Relaxed structures: ZrSiSe

Films of ZrSiSe with (100) faces were cut to different thicknesses. Each has the bulk's composition, and bare surfaces. The in-plane lattice was held at the bulk's, and all atoms relaxed.

ZrSiSe (P4/nmm), relaxed in r2SCAN (VASP):
{"group": "P4/nmm", "origin": 2, "cell": {"a": 3.631, "c": 8.471}, "sites": [["Se", "2c", 0.25, 0.25, 0.3741], ["Si", "2a", 0.25, 0.75, 0], ["Zr", "2c", 0.25, 0.25, 0.7461]]}

The (100) surface of ZrSiSe (P4/nmm), 3.6 Å film, relaxed in r2SCAN (VASP):
6
Lattice="3.6304 0 0 0 8.4724 0 0 0 14.7976" pbc="T T F"
Se 1.815 4.52 5.776
Si 0 0.562 6.962
Zr 0 5.908 7.229
Zr 1.815 2.564 7.569
Si 1.815 7.911 7.836
Se 0 3.952 9.022

The (100) surface of ZrSiSe (P4/nmm), 3.6 Å film, relaxed in PBEsol (Quantum ESPRESSO):
6
Lattice="3.6025 0 0 0 8.2939 0 0 0 14.7976" pbc="T T F"
Se 1.801 4.402 5.759
Si 0 0.566 6.955
Zr 0 5.766 7.212
Zr 1.801 2.528 7.585
Si 1.801 7.728 7.843
Se 0 3.892 9.038

The (100) surface of ZrSiSe (P4/nmm), 5.4 Å film, relaxed in r2SCAN (VASP):
9
Lattice="3.6304 0 0 0 8.4724 0 0 0 16.5952" pbc="T T F"
Se 1.815 5.143 6.396
Si 0 0.128 6.571
Zr 1.815 2.245 6.626
Si 1.815 0.02 8.298
Se 0 3.267 8.298
Zr 0 6.067 8.298
Si 0 0.128 10.024
Zr 1.815 2.245 9.97
Se 1.815 5.143 10.2

The (100) surface of ZrSiSe (P4/nmm), 5.4 Å film, relaxed in PBEsol (Quantum ESPRESSO):
9
Lattice="3.6025 0 0 0 8.2939 0 0 0 16.5952" pbc="T T F"
Se 1.801 5.04 6.414
Si 0 0.1 6.574
Zr 1.801 2.205 6.621
Si 1.801 0.01 8.298
Se 0 3.208 8.298
Zr 0 5.962 8.298
Si 0 0.1 10.021
Zr 1.801 2.205 9.974
Se 1.801 5.04 10.181

The (100) surface of ZrSiSe (P4/nmm), 7.2 Å film, relaxed in r2SCAN (VASP):
12
Lattice="3.6304 0 0 0 8.4724 0 0 0 18.3929" pbc="T T F"
Se 1.815 5.083 6.193
Si 0 0.246 6.559
Zr 1.815 2.323 6.832
Zr 0 6.189 7.938
Si 1.815 8.463 8.182
Se 0 3.172 8.551
Se 1.815 5.3 9.842
Si 0 0.01 10.211
Zr 1.815 2.284 10.455
Zr 0 6.15 11.561
Si 1.815 8.227 11.834
Se 0 3.389 12.2

The (100) surface of ZrSiSe (P4/nmm), 7.2 Å film, relaxed in PBEsol (Quantum ESPRESSO):
12
Lattice="3.6025 0 0 0 8.2939 0 0 0 18.3929" pbc="T T F"
Se 1.801 5.025 6.229
Si 0 0.235 6.582
Zr 1.801 2.299 6.798
Zr 0 6.046 8.013
Si 1.801 0.005 8.227
Se 0 3.152 8.512
Se 1.801 5.142 9.881
Si 0 8.289 10.166
Zr 1.801 2.248 10.38
Zr 0 5.995 11.595
Si 1.801 8.059 11.811
Se 0 3.269 12.164

The (100) surface of ZrSiSe (P4/nmm), 9.0 Å film, relaxed in r2SCAN (VASP):
15
Lattice="3.6304 0 0 0 8.4724 0 0 0 20.1905" pbc="T T F"
Se 1.815 5.137 6.326
Si 0 0.181 6.549
Zr 1.815 2.261 6.695
Zr 0 6.178 8.13
Si 1.815 8.448 8.219
Se 0 3.241 8.376
Zr 1.815 2.112 10.095
Se 1.815 5.336 10.095
Si 0 8.41 10.095
Se 0 3.241 11.814
Si 1.815 8.448 11.972
Zr 0 6.178 12.06
Zr 1.815 2.261 13.495
Si 0 0.181 13.642
Se 1.815 5.137 13.864
